Relaxed structures: W2MoVTe8

Biaxial strain was applied to W2MoVTe8 in the (0001) plane. Positive strain is tensile. The atoms and the rest of the lattice relaxed, so that the only stress is the imposed one.

W2MoVTe8 (P3m1), spin-polarized, relaxed in rev-vdW-DF2 (VASP):
{"group": "P3m1", "cell": {"a": 3.545, "c": 27.906}, "sites": [["Mo", "1c", "2/3", "1/3", 0.8775], ["Te", "1b", "1/3", "2/3", 0.3078], ["Te", "1b", "1/3", "2/3", 0.4382], ["Te", "1b", "1/3", "2/3", 0.8125], ["Te", "1b", "1/3", "2/3", 0.9423], ["Te", "1c", "2/3", "1/3", 0.0615], ["Te", "1c", "2/3", "1/3", 0.1869], ["Te", "1c", "2/3", "1/3", 0.5602], ["Te", "1c", "2/3", "1/3", 0.6906], ["V", "1b", "1/3", "2/3", 0.124], ["W", "1b", "1/3", "2/3", 0.6254], ["W", "1c", "2/3", "1/3", 0.373]]}

W2MoVTe8 (P3m1), -1.5% biaxial strain in the (0001) plane, spin-polarized, relaxed in r2SCAN+rVV10 (VASP):
{"group": "P3m1", "cell": {"a": 3.507, "c": 28.559}, "sites": [["Mo", "1c", "2/3", "1/3", 0.8757], ["Te", "1b", "1/3", "2/3", 0.3108], ["Te", "1b", "1/3", "2/3", 0.438], ["Te", "1b", "1/3", "2/3", 0.8123], ["Te", "1b", "1/3", "2/3", 0.9391], ["Te", "1c", "2/3", "1/3", 0.063], ["Te", "1c", "2/3", "1/3", 0.1865], ["Te", "1c", "2/3", "1/3", 0.5616], ["Te", "1c", "2/3", "1/3", 0.6888], ["V", "1b", "1/3", "2/3", 0.1247], ["W", "1b", "1/3", "2/3", 0.6252], ["W", "1c", "2/3", "1/3", 0.3744]]}

W2MoVTe8 (P3m1), -1.5% biaxial strain in the (0001) plane, spin-polarized, relaxed in rev-vdW-DF2 (VASP):
{"group": "P3m1", "cell": {"a": 3.492, "c": 28.179}, "sites": [["Mo", "1c", "2/3", "1/3", 0.877], ["Te", "1b", "1/3", "2/3", 0.3079], ["Te", "1b", "1/3", "2/3", 0.4386], ["Te", "1b", "1/3", "2/3", 0.812], ["Te", "1b", "1/3", "2/3", 0.942], ["Te", "1c", "2/3", "1/3", 0.0616], ["Te", "1c", "2/3", "1/3", 0.1872], ["Te", "1c", "2/3", "1/3", 0.56], ["Te", "1c", "2/3", "1/3", 0.6907], ["V", "1b", "1/3", "2/3", 0.1243], ["W", "1b", "1/3", "2/3", 0.6254], ["W", "1c", "2/3", "1/3", 0.3733]]}

W2MoVTe8 (P3m1), -0.75% biaxial strain in the (0001) plane, spin-polarized, relaxed in r2SCAN+rVV10 (VASP):
{"group": "P3m1", "cell": {"a": 3.533, "c": 28.451}, "sites": [["Mo", "1c", "2/3", "1/3", 0.8757], ["Te", "1b", "1/3", "2/3", 0.3108], ["Te", "1b", "1/3", "2/3", 0.4378], ["Te", "1b", "1/3", "2/3", 0.8124], ["Te", "1b", "1/3", "2/3", 0.939], ["Te", "1c", "2/3", "1/3", 0.0631], ["Te", "1c", "2/3", "1/3", 0.1866], ["Te", "1c", "2/3", "1/3", 0.5617], ["Te", "1c", "2/3", "1/3", 0.6886], ["V", "1b", "1/3", "2/3", 0.1249], ["W", "1b", "1/3", "2/3", 0.6251], ["W", "1c", "2/3", "1/3", 0.3743]]}

W2MoVTe8 (P3m1), -0.75% biaxial strain in the (0001) plane, spin-polarized, relaxed in rev-vdW-DF2 (VASP):
{"group": "P3m1", "cell": {"a": 3.518, "c": 28.044}, "sites": [["Mo", "1c", "2/3", "1/3", 0.8773], ["Te", "1b", "1/3", "2/3", 0.3078], ["Te", "1b", "1/3", "2/3", 0.4384], ["Te", "1b", "1/3", "2/3", 0.8123], ["Te", "1b", "1/3", "2/3", 0.9422], ["Te", "1c", "2/3", "1/3", 0.0616], ["Te", "1c", "2/3", "1/3", 0.187], ["Te", "1c", "2/3", "1/3", 0.5601], ["Te", "1c", "2/3", "1/3", 0.6907], ["V", "1b", "1/3", "2/3", 0.1242], ["W", "1b", "1/3", "2/3", 0.6254], ["W", "1c", "2/3", "1/3", 0.3731]]}

W2MoVTe8 (P3m1), +0.75% biaxial strain in the (0001) plane, spin-polarized, relaxed in r2SCAN+rVV10 (VASP):
{"group": "P3m1", "cell": {"a": 3.587, "c": 28.222}, "sites": [["Mo", "1c", "2/3", "1/3", 0.8756], ["Te", "1b", "1/3", "2/3", 0.3112], ["Te", "1b", "1/3", "2/3", 0.4377], ["Te", "1b", "1/3", "2/3", 0.8125], ["Te", "1b", "1/3", "2/3", 0.9388], ["Te", "1c", "2/3", "1/3", 0.0632], ["Te", "1c", "2/3", "1/3", 0.1866], ["Te", "1c", "2/3", "1/3", 0.5619], ["Te", "1c", "2/3", "1/3", 0.6884], ["V", "1b", "1/3", "2/3", 0.1249], ["W", "1b", "1/3", "2/3", 0.6251], ["W", "1c", "2/3", "1/3", 0.3744]]}

W2MoVTe8 (P3m1), +0.75% biaxial strain in the (0001) plane, spin-polarized, relaxed in rev-vdW-DF2 (VASP):
{"group": "P3m1", "cell": {"a": 3.572, "c": 27.761}, "sites": [["Mo", "1c", "2/3", "1/3", 0.8778], ["Te", "1b", "1/3", "2/3", 0.3076], ["Te", "1b", "1/3", "2/3", 0.4379], ["Te", "1b", "1/3", "2/3", 0.8129], ["Te", "1b", "1/3", "2/3", 0.9426], ["Te", "1c", "2/3", "1/3", 0.0614], ["Te", "1c", "2/3", "1/3", 0.1867], ["Te", "1c", "2/3", "1/3", 0.5604], ["Te", "1c", "2/3", "1/3", 0.6907], ["V", "1b", "1/3", "2/3", 0.1238], ["W", "1b", "1/3", "2/3", 0.6255], ["W", "1c", "2/3", "1/3", 0.3727]]}

W2MoVTe8 (P3m1), +1.5% biaxial strain in the (0001) plane, spin-polarized, relaxed in r2SCAN+rVV10 (VASP):
{"group": "P3m1", "cell": {"a": 3.613, "c": 28.102}, "sites": [["Mo", "1c", "2/3", "1/3", 0.8755], ["Te", "1b", "1/3", "2/3", 0.3114], ["Te", "1b", "1/3", "2/3", 0.4377], ["Te", "1b", "1/3", "2/3", 0.8124], ["Te", "1b", "1/3", "2/3", 0.9386], ["Te", "1c", "2/3", "1/3", 0.0633], ["Te", "1c", "2/3", "1/3", 0.1866], ["Te", "1c", "2/3", "1/3", 0.5619], ["Te", "1c", "2/3", "1/3", 0.6882], ["V", "1b", "1/3", "2/3", 0.1249], ["W", "1b", "1/3", "2/3", 0.625], ["W", "1c", "2/3", "1/3", 0.3746]]}

W2MoVTe8 (P3m1), +1.5% biaxial strain in the (0001) plane, spin-polarized, relaxed in rev-vdW-DF2 (VASP):
{"group": "P3m1", "cell": {"a": 3.598, "c": 27.63}, "sites": [["Mo", "1c", "2/3", "1/3", 0.8781], ["Te", "1b", "1/3", "2/3", 0.3075], ["Te", "1b", "1/3", "2/3", 0.4376], ["Te", "1b", "1/3", "2/3", 0.8131], ["Te", "1b", "1/3", "2/3", 0.9428], ["Te", "1c", "2/3", "1/3", 0.0613], ["Te", "1c", "2/3", "1/3", 0.1865], ["Te", "1c", "2/3", "1/3", 0.5605], ["Te", "1c", "2/3", "1/3", 0.6907], ["V", "1b", "1/3", "2/3", 0.1237], ["W", "1b", "1/3", "2/3", 0.6256], ["W", "1c", "2/3", "1/3", 0.3725]]}

W2MoVTe8 (P3m1), +1.5% biaxial strain in the (0001) plane, other dimensions held, spin-polarized, relaxed in r2SCAN+rVV10 (VASP):
{"group": "P3m1", "cell": {"a": 3.613, "c": 28.33}, "sites": [["Mo", "1c", "2/3", "1/3", 0.8754], ["Te", "1b", "1/3", "2/3", 0.3119], ["Te", "1b", "1/3", "2/3", 0.4373], ["Te", "1b", "1/3", "2/3", 0.8129], ["Te", "1b", "1/3", "2/3", 0.9381], ["Te", "1c", "2/3", "1/3", 0.0636], ["Te", "1c", "2/3", "1/3", 0.1861], ["Te", "1c", "2/3", "1/3", 0.5623], ["Te", "1c", "2/3", "1/3", 0.6877], ["V", "1b", "1/3", "2/3", 0.1249], ["W", "1b", "1/3", "2/3", 0.625], ["W", "1c", "2/3", "1/3", 0.3746]]}

W2MoVTe8 (P3m1), +1.5% biaxial strain in the (0001) plane, other dimensions held, spin-polarized, relaxed in rev-vdW-DF2 (VASP):
{"group": "P3m1", "cell": {"a": 3.598, "c": 27.912}, "sites": [["Mo", "1c", "2/3", "1/3", 0.8771], ["Te", "1b", "1/3", "2/3", 0.3088], ["Te", "1b", "1/3", "2/3", 0.4377], ["Te", "1b", "1/3", "2/3", 0.8128], ["Te", "1b", "1/3", "2/3", 0.9413], ["Te", "1c", "2/3", "1/3", 0.062], ["Te", "1c", "2/3", "1/3", 0.1867], ["Te", "1c", "2/3", "1/3", 0.5609], ["Te", "1c", "2/3", "1/3", 0.6898], ["V", "1b", "1/3", "2/3", 0.1243], ["W", "1b", "1/3", "2/3", 0.6253], ["W", "1c", "2/3", "1/3", 0.3733]]}
